Hf2TiTe6 (R-3)

The starting structure is that of HfTe2 (P-3m1), with 1/3 of the Hf replaced by Ti in one ordered arrangement.

How was it computed?
Structure relaxed by r2SCAN+rVV10 in our DFT code. Also run on that structure: LDA+SOC (VASP) and LDA (VASP). Relaxed separately: rVV10 (our DFT code).

Computing times, on virtual CPUs of a shared AMD EPYC server
Method | k-points | One run
r2SCAN+rVV10 (our DFT code) | 6×6×6 | 93 s on 2 CPUs
r2SCAN+rVV10 (VASP) | 6×6×6 | not given
rVV10 (our DFT code) | 6×6×6 | 68 s on 1 CPU
LDA+SOC (VASP) | 6×6×6 | not given
LDA (VASP) | 6×6×6 | not given
mBEEF (VASP) | 6×6×6 | not given
r2SCAN (VASP) | 6×6×6 | not given
HSE06 (our DFT code) | 3×3×3 | 49 s on 2 CPUs
PBEsol+DMFT (w2dynamics) | 6×6×6 | not given
One run is the wall time to compute the 9-atom cell from scratch, at fixed geometry with those k-points, plus any analysis of its bands, orbitals and charges, which differs between methods. DMFT's k-points and times are for primitive cells, which can have fewer atoms, and one run covers its bands and all the iterations of its loop.

The density of states is a broadened average over interpolated bands, and can be 20% or more from the value at the Fermi level itself.

Where are the atoms?
Trigonal, R-3 (No. 148, hexagonal axes), with a = 6.777 Å, c = 20.153 Å
Ti 3a (0, 0, 0)
Te 18f (0.0004, 0.3253, 0.0858)
Hf 6c (0, 0, 0.3332)

What does the calculation predict?
Property | Method and value
Formation energy (eV/atom) | r2SCAN+rVV10 gives −0.923, rVV10 gives −0.714
Volume per atom (Å³) | r2SCAN+rVV10 gives 29.69, rVV10 gives 30.27
Bulk modulus (GPa) | rVV10 gives 30
Density of states at E_F (states/eV per atom) | r2SCAN+rVV10 gives 0.33, rVV10 gives 0.44, LDA+SOC gives 0.47, LDA gives 0.46
Shear modulus (GPa) | rVV10 gives 19
Highest phonon at Γ (cm⁻¹) | r2SCAN+rVV10 gives 218, rVV10 gives 203

It has no band gap in r2SCAN+rVV10, and the states at the Fermi level are mainly Ti d, Hf d and Te p. Dynamical mean-field theory (PBEsol+DMFT in w2dynamics; U = 3.7 eV and J = 0.57 eV on Ti d; a static U of 2 eV on Te p) describes the paramagnet at 600 K. Such results depend on U and J, and some true Mott insulators stay metals. The paramagnet is a Fermi liquid. It has a mass enhancement of 1.1 and no large unscreened d moment.

What is known of its stability?
At 0 K, r2SCAN+rVV10 finds no imaginary vibration at the zone centre.